Computed properties of PbCr2O5 (P21/m)

This crystal was built from SrV2O5 (Pmmn) by replacing V by Cr, then replacing Sr by Pb.

Method
Our DFT code relaxed the cell in PBEsol, with our DFT code's soft PAW datasets, plane waves to 420 eV, Gaussian smearing of 0.1 eV. That geometry also served for the hybrid HSE06 (our DFT code). A copy was also relaxed with the machine-learned potential CHGNet 0.3.0.

Computing times, on virtual CPUs of a shared AMD EPYC server
Method | k-points | One run
PBEsol (our DFT code) | 8×3×6 | 92 s on 1 CPU
r2SCAN (our DFT code) | 8×3×6 | 41 s on 2 CPUs
rMS-RPBEl (VASP) | 8×3×6 | not given
HSEsol (our DFT code) | 5×2×4 | 61 s on 4 CPUs
HSE06 (our DFT code) | 8×3×6 | 78 s on 12 CPUs
CHGNet 0.3.0 | n/a | under 1 s on 1 CPU
PBEsol+DMFT (w2dynamics) | 10×8×4 | not given
One run is the wall time to compute the 16-atom cell from scratch, at fixed geometry with those k-points, plus any analysis of its bands, orbitals and charges, which differs between methods. DMFT's k-points and times are for primitive cells, which can have fewer atoms, and one run covers its bands and all the iterations of its loop.

To within 0.02 Å, the relaxed crystal has the higher symmetry Pmmn. In a test of crystals so near a higher symmetry, about one in twenty had stopped over 1 meV per atom short of its minimum. Spin-orbit coupling is left out of the properties listed below, though the crystal holds Pb. Bulk PbCr2O5 was computed with one antiparallel order, which can lower its symmetry. At its relaxed geometry under PBEsol, the parallel order ends about 20 meV per magnetic atom lower, so the moment, gap and stability given are not the ground state's.

Structure
The crystal is monoclinic, P21/m (No. 11), with a = 5.116 Å, b = 3.823 Å, c = 10.603 Å, β = 90.0°. Its sites are O 2e (0.434, 1/4, 0.7500), 2e (0.481, 1/4, 0.4276), 2e (0.481, 1/4, 0.0724), 2e (0.089, 3/4, 0.1142), 2e (0.089, 3/4, 0.3857); Cr 2e (0.414, 3/4, 0.0937), 2e (0.586, 1/4, 0.5937); Pb 2e (0.913, 1/4, 1/4).

Properties
Band gap (eV): PBEsol gives 0.00, HSE06 gives 2.46
Formation energy (eV/atom): PBEsol gives −1.659
Volume per atom (Å³): PBEsol gives 12.96, CHGNet 0.3.0 gives 14.13
Bulk modulus (GPa): PBEsol gives 68, CHGNet 0.3.0 gives 37

It has no band gap in PBEsol. Dynamical mean-field theory (PBEsol+DMFT in w2dynamics; U = 5.7 eV and J = 0.7 eV on Cr d; a static U of 8 eV on O p) describes the paramagnet at 600 K. Such results depend on U and J, and some true Mott insulators stay metals. The paramagnet is a bad metal, in which d electrons of Cr scatter too strongly to form quasiparticles, so it has no mass enhancement. It has unscreened d moments of up to 1.9 μB.

Stability
At 0 K, PBEsol finds no imaginary vibration at the zone centre, though CHGNet 0.3.0 finds it unstable, with imaginary vibration in a supercell of 64 atoms (down to 37i cm⁻¹).